Trigonal CrCoTe2 from first principles

CrCoTe2 was derived from CrFeTe2 (P-3m1; itself made from CrTe by substitution) by replacing Fe by Co.

Method
PBEsol: plane-wave DFT (GPAW), gave the structure
SevenNet-l3i5: machine-learned potential, relaxed for itself
AM05: plane-wave DFT (Quantum ESPRESSO), at the PBEsol geometry

Computing times, on virtual CPUs of a shared server
Method | k-points | One run
PBEsol (GPAW) | 11×11×7 | 1.9 min on 4 CPUs
AM05 (Quantum ESPRESSO) | 11×11×7 | not given
SevenNet-l3i5 | n/a | under 1 s on 1 CPU
One run is the wall time to compute the 4-atom cell from scratch, at fixed geometry with those k-points, plus any analysis of its bands, orbitals and charges, which differs between methods.

The density of states is a broadened average over interpolated bands, and can be 20% or more from the value at the Fermi level itself. The Fermi velocity is from interpolated bands, which at times puts it 10 to 20% too low. The spins were started parallel, and another order may lie lower.

Properties
Property | Method and value
Formation energy (eV/atom) | PBEsol gives −0.026, SevenNet-l3i5 gives −0.082
Spin moment per atom (μB) | PBEsol gives 1.18, AM05 gives 1.14
Volume per atom (Å³) | PBEsol gives 19.06, SevenNet-l3i5 gives 19.82
Bulk modulus (GPa) | SevenNet-l3i5 gives 83
Density of states at E_F (states/eV per atom) | PBEsol gives 0.68, AM05 gives 0.79
Mean Fermi velocity (10⁵ m/s) | PBEsol gives 2.9, AM05 gives 2.8

It has no band gap in PBEsol, and the states at the Fermi level are mainly Co d and Cr d. Local-orbital PBE in the program CP2K disagrees on the density of states at E_F, giving 0.36 states/eV per atom.

Stability
At 0 K, SevenNet-l3i5 finds it unstable, with imaginary vibration at the zone centre (down to 55i cm⁻¹).

Structure
data_CrCoTe2
_symmetry_space_group_name_H-M 'P-3m1'
_symmetry_Int_Tables_number 164
_cell_length_a 4.051
_cell_length_b 4.051
_cell_length_c 5.364
_cell_angle_alpha 90
_cell_angle_beta 90
_cell_angle_gamma 120
loop_
_atom_site_label
_atom_site_fract_x
_atom_site_fract_y
_atom_site_fract_z
Cr1 0 0 0
Co1 0 0 0.5
Te1 0.6667 0.3333 0.2658